Crystal record: In2Ga2SbP3 (R3m)

In2Ga2SbP3 was derived from InGaP2 (R3m; itself made from InP by substitution) by replacing 25% of the P by Sb in an ordered pattern. Its cell repeats the parent's along one axis only, so it is a superlattice, whose gap and energy can be far from those of a well-mixed alloy.

How was it computed?
Structure relaxed by PBE in our DFT code. Also run on that structure: the hybrid HSE06 (VASP). Relaxed separately: the machine-learned potential SevenNet-l3i5.

Computing times, on virtual CPUs of a shared Intel Xeon (Granite Rapids) server
Method | k-points | One run
PBE (our DFT code) | 5×5×5 | 56 s on 1 CPU
HSE06 (VASP) | 3×3×3 | not given
SevenNet-l3i5 | n/a | under 1 s on 1 CPU
One run is the wall time to compute the 8-atom cell from scratch, at fixed geometry with those k-points, plus any analysis of its bands, orbitals and charges, which differs between methods.

The formation energy's elemental references include orthorhombic P.

Where are the atoms?
data_In2Ga2SbP3
_symmetry_space_group_name_H-M 'R3m'
_symmetry_Int_Tables_number 160
_cell_length_a 4.188
_cell_length_b 4.188
_cell_length_c 40.941
_cell_angle_alpha 90
_cell_angle_beta 90
_cell_angle_gamma 120
loop_
_atom_site_label
_atom_site_fract_x
_atom_site_fract_y
_atom_site_fract_z
Sb1 0 0 0.9356
P1 0 0 0.4351
P2 0 0 0.6934
P3 0 0 0.1864
Ga1 0 0 0.7518
Ga2 0 0 0.2442
In1 0 0 0.0054
In2 0 0 0.4981

What does the calculation predict?
Band gap (eV): PBE gives 0.00, HSE06 gives 0.32
Formation energy (eV/atom): PBE gives −0.226, SevenNet-l3i5 gives −0.238
Volume per atom (Å³): PBE gives 25.91, SevenNet-l3i5 gives 25.74

It has no band gap in PBE.

What is known of its stability?
At 0 K, local-orbital PBE in the program CP2K finds a vibration that is very soft or unstable.